Relaxed structures: In2AlSb3

Biaxial strain was applied to In2AlSb3 in the (001) plane. Positive strain is tensile. The atoms and the rest of the lattice relaxed, so that the only stress is the imposed one.

In2AlSb3 (I-4m2), relaxed in rev-vdW-DF2 (CP2K):
{"group": "I-4m2", "cell": {"a": 4.596, "c": 19.494}, "sites": [["Al", "2a", 0, 0, 0], ["In", "4e", 0, 0, 0.3367], ["Sb", "2c", 0, 0.5, 0.25], ["Sb", "4f", 0, 0.5, 0.5758]]}

In2AlSb3 (I-4m2), -0.5% biaxial strain in the (001) plane, relaxed in r2SCAN (VASP):
{"group": "I-4m2", "cell": {"a": 4.524, "c": 19.371}, "sites": [["Al", "2a", 0, 0, 0], ["In", "4e", 0, 0, 0.3365], ["Sb", "2c", 0, 0.5, 0.25], ["Sb", "4f", 0, 0.5, 0.5762]]}

In2AlSb3 (I-4m2), -0.5% biaxial strain in the (001) plane, relaxed in PBEsol (VASP):
{"group": "I-4m2", "cell": {"a": 4.507, "c": 19.254}, "sites": [["Al", "2a", 0, 0, 0], ["In", "4e", 0, 0, 0.3364], ["Sb", "2c", 0, 0.5, 0.25], ["Sb", "4f", 0, 0.5, 0.5765]]}

In2AlSb3 (I-4m2), +0.5% biaxial strain in the (001) plane, relaxed in r2SCAN (VASP):
{"group": "I-4m2", "cell": {"a": 4.57, "c": 19.174}, "sites": [["Al", "2a", 0, 0, 0], ["In", "4e", 0, 0, 0.3365], ["Sb", "2c", 0, 0.5, 0.25], ["Sb", "4f", 0, 0.5, 0.5761]]}

In2AlSb3 (I-4m2), +0.5% biaxial strain in the (001) plane, relaxed in PBEsol (VASP):
{"group": "I-4m2", "cell": {"a": 4.553, "c": 19.047}, "sites": [["Al", "2a", 0, 0, 0], ["In", "4e", 0, 0, 0.3365], ["Sb", "2c", 0, 0.5, 0.25], ["Sb", "4f", 0, 0.5, 0.5764]]}

In2AlSb3 (I-4m2), +1% biaxial strain in the (001) plane, relaxed in r2SCAN (VASP):
{"group": "I-4m2", "cell": {"a": 4.592, "c": 19.074}, "sites": [["Al", "2a", 0, 0, 0], ["In", "4e", 0, 0, 0.3366], ["Sb", "2c", 0, 0.5, 0.25], ["Sb", "4f", 0, 0.5, 0.5761]]}

In2AlSb3 (I-4m2), +1% biaxial strain in the (001) plane, relaxed in PBEsol (VASP):
{"group": "I-4m2", "cell": {"a": 4.575, "c": 18.942}, "sites": [["Al", "2a", 0, 0, 0], ["In", "4e", 0, 0, 0.3365], ["Sb", "2c", 0, 0.5, 0.25], ["Sb", "4f", 0, 0.5, 0.5763]]}

In2AlSb3 (I-4m2), +1% biaxial strain in the (001) plane, relaxed in rev-vdW-DF2 (CP2K):
{"group": "I-4m2", "cell": {"a": 4.642, "c": 19.291}, "sites": [["Al", "2a", 0, 0, 0], ["In", "4e", 0, 0, 0.3367], ["Sb", "2c", 0, 0.5, 0.25], ["Sb", "4f", 0, 0.5, 0.5758]]}

In2AlSb3 (I-4m2), +1% biaxial strain in the (001) plane, other dimensions held, relaxed in r2SCAN (VASP):
{"group": "I-4m2", "cell": {"a": 4.592, "c": 19.271}, "sites": [["Al", "2a", 0, 0, 0], ["In", "4e", 0, 0, 0.3365], ["Sb", "2c", 0, 0.5, 0.25], ["Sb", "4f", 0, 0.5, 0.5762]]}

In2AlSb3 (I-4m2), +1% biaxial strain in the (001) plane, other dimensions held, relaxed in PBEsol (VASP):
{"group": "I-4m2", "cell": {"a": 4.575, "c": 19.151}, "sites": [["Al", "2a", 0, 0, 0], ["In", "4e", 0, 0, 0.3364], ["Sb", "2c", 0, 0.5, 0.25], ["Sb", "4f", 0, 0.5, 0.5764]]}
